Relaxed structures: NiPdSn2O8

In NiPdSn2O8, every Sn atom was replaced by Si, Ge or Pb. Each began in the structure of NiPdSn2O8, and the atoms and the lattice relaxed within its symmetry.

NiPdSn2O8 (Imm2), relaxed in r2SCAN (VASP):
{"group": "Imm2", "cell": {"a": 6.486, "b": 6.5, "c": 6.232}, "sites": [["Ni", "2a", 0, 0, 0.7504], ["O", "4c", 0.1876, 0, 0.9788], ["O", "4c", 0.1893, 0, 0.5105], ["O", "4d", 0, 0.2982, 0.7522], ["O", "4d", 0, 0.3069, 0.2419], ["Pd", "2b", 0, 0.5, 0.0021], ["Sn", "2a", 0, 0, 0.2419], ["Sn", "2b", 0, 0.5, 0.4969]]}

NiPdSn2O8 (Imm2), relaxed in PBEsol (VASP):
{"group": "Imm2", "cell": {"a": 6.464, "b": 6.501, "c": 6.247}, "sites": [["Ni", "2a", 0, 0, 0.7506], ["O", "4c", 0.1871, 0, 0.9782], ["O", "4c", 0.19, 0, 0.5109], ["O", "4d", 0, 0.2995, 0.754], ["O", "4d", 0, 0.3079, 0.2405], ["Pd", "2b", 0, 0.5, 0.0017], ["Sn", "2a", 0, 0, 0.2418], ["Sn", "2b", 0, 0.5, 0.4972]]}

NiPdSi2O8 (Imm2), relaxed in PBEsol (VASP):
{"group": "Imm2", "cell": {"a": 6.044, "b": 6.077, "c": 5.688}, "sites": [["Ni", "2a", 0, 0, 0.254], ["O", "4c", 0.1948, 0.5, 0.7742], ["O", "4c", 0.1987, 0.5, 0.2314], ["O", "4d", 0, 0.184, 0.515], ["O", "4d", 0, 0.194, 0.9898], ["Pd", "2b", 0, 0.5, 0.5025], ["Si", "2a", 0, 0, 0.7588], ["Si", "2b", 0, 0.5, 0.0058]]}

NiPdGe2O8 (Imm2), relaxed in PBEsol (VASP):
{"group": "Imm2", "cell": {"a": 6.22, "b": 6.225, "c": 5.899}, "sites": [["Ge", "2a", 0, 0, 0.7591], ["Ge", "2b", 0, 0.5, 0.0048], ["Ni", "2a", 0, 0, 0.2524], ["O", "4c", 0.1969, 0.5, 0.2431], ["O", "4c", 0.1974, 0.5, 0.762], ["O", "4d", 0, 0.1865, 0.5037], ["O", "4d", 0, 0.1919, 0.0034], ["Pd", "2b", 0, 0.5, 0.501]]}

NiPdPb2O8 (Imm2), unstable to distortion according to a learned potential, relaxed in PBEsol (VASP):
{"group": "Imm2", "cell": {"a": 6.593, "b": 6.666, "c": 6.455}, "sites": [["Ni", "2a", 0, 0, 0.751], ["O", "4c", 0.1818, 0, 0.9663], ["O", "4c", 0.1921, 0, 0.5194], ["O", "4d", 0, 0.2986, 0.7639], ["O", "4d", 0, 0.3131, 0.2306], ["Pb", "2a", 0, 0, 0.2438], ["Pb", "2b", 0, 0.5, 0.5006], ["Pd", "2b", 0, 0.5, 0.0024]]}

NiPdPb2O8 (Imm2), held on the lattice of NiPdSn2O8, relaxed in r2SCAN (VASP):
{"group": "Imm2", "cell": {"a": 6.485, "b": 6.5, "c": 6.232}, "sites": [["Ni", "2a", 0, 0, 0.7493], ["O", "4c", 0.1842, 0, 0.966], ["O", "4c", 0.1931, 0, 0.5192], ["O", "4d", 0, 0.2923, 0.7615], ["O", "4d", 0, 0.3107, 0.2328], ["Pb", "2a", 0, 0, 0.2446], ["Pb", "2b", 0, 0.5, 0.503], ["Pd", "2b", 0, 0.5, 0.0021]]}

NiPdPb2O8 (Imm2), held on the lattice of NiPdSn2O8, relaxed in PBEsol (VASP):
{"group": "Imm2", "cell": {"a": 6.464, "b": 6.501, "c": 6.247}, "sites": [["Ni", "2a", 0, 0, 0.7491], ["O", "4c", 0.1836, 0, 0.9654], ["O", "4c", 0.1936, 0, 0.5193], ["O", "4d", 0, 0.2936, 0.7632], ["O", "4d", 0, 0.3116, 0.2318], ["Pb", "2a", 0, 0, 0.2445], ["Pb", "2b", 0, 0.5, 0.5033], ["Pd", "2b", 0, 0.5, 0.0019]]}
